Relaxed structures: Ni7AuIn4

In Ni7AuIn4 at 8 GPa, every Ni atom was replaced by Co, Cu, Pd or Ag. Each began in the structure of Ni7AuIn4, and the atoms and the lattice relaxed at 8 GPa within its symmetry.

Co7AuIn4 (P-6m2), at 8 GPa, spin-polarized, relaxed in PBEsol (VASP):
{"group": "P-6m2", "cell": {"a": 4.3, "c": 10.269}, "sites": [["Au", "1e", "2/3", "1/3", 0], ["Co", "1f", "2/3", "1/3", 0.5], ["Co", "2g", 0, 0, 0.1465], ["Co", "2g", 0, 0, 0.38], ["Co", "2h", "1/3", "2/3", 0.2504], ["In", "1c", "1/3", "2/3", 0], ["In", "1d", "1/3", "2/3", 0.5], ["In", "2i", "2/3", "1/3", 0.2609]]}

Cu7AuIn4 (P-6m2), at 8 GPa, relaxed in PBEsol (VASP):
{"group": "P-6m2", "cell": {"a": 4.374, "c": 10.507}, "sites": [["Au", "1e", "2/3", "1/3", 0], ["Cu", "1f", "2/3", "1/3", 0.5], ["Cu", "2g", 0, 0, 0.1347], ["Cu", "2g", 0, 0, 0.3777], ["Cu", "2h", "1/3", "2/3", 0.2507], ["In", "1c", "1/3", "2/3", 0], ["In", "1d", "1/3", "2/3", 0.5], ["In", "2i", "2/3", "1/3", 0.2584]]}

Pd7AuIn4 (P-6m2), at 8 GPa, relaxed in PBEsol (VASP):
{"group": "P-6m2", "cell": {"a": 4.463, "c": 11.017}, "sites": [["Au", "1e", "2/3", "1/3", 0], ["In", "1c", "1/3", "2/3", 0], ["In", "1d", "1/3", "2/3", 0.5], ["In", "2i", "2/3", "1/3", 0.256], ["Pd", "1f", "2/3", "1/3", 0.5], ["Pd", "2g", 0, 0, 0.1264], ["Pd", "2g", 0, 0, 0.3757], ["Pd", "2h", "1/3", "2/3", 0.2499]]}

Ag7AuIn4 (P-6m2), at 8 GPa, relaxed in PBEsol (VASP):
{"group": "P-6m2", "cell": {"a": 4.624, "c": 11.193}, "sites": [["Ag", "1f", "2/3", "1/3", 0.5], ["Ag", "2g", 0, 0, 0.1266], ["Ag", "2g", 0, 0, 0.3754], ["Ag", "2h", "1/3", "2/3", 0.2518], ["Au", "1e", "2/3", "1/3", 0], ["In", "1c", "1/3", "2/3", 0], ["In", "1d", "1/3", "2/3", 0.5], ["In", "2i", "2/3", "1/3", 0.249]]}
